Relaxed structures: AuCdSn8

In AuCdSn8, every Sn atom was replaced by Si, Ge, In or Pb. Each began in the structure of AuCdSn8, and the atoms and the lattice relaxed within its symmetry.

AuCdPb8 (C222), unstable to distortion according to a learned potential, relaxed in PBEsol (VASP):
{"group": "C222", "cell": {"a": 6.933, "b": 11.983, "c": 6.961}, "sites": [["Au", "2b", 0, 0.5, 0], ["Cd", "2d", 0, 0, 0.5], ["Pb", "8l", 0.1511, 0.3709, 0.3234], ["Pb", "8l", 0.1665, 0.1259, 0.8384]]}

AuCdPb8 (C222), held on the lattice of AuCdSn8, relaxed in PBEsol (VASP):
{"group": "C222", "cell": {"a": 6.609, "b": 11.796, "c": 6.587}, "sites": [["Au", "2a", 0, 0, 0], ["Cd", "2c", 0, 0.5, 0.5], ["Pb", "8l", 0.1535, 0.1331, 0.6753], ["Pb", "8l", 0.1636, 0.3691, 0.1657]]}
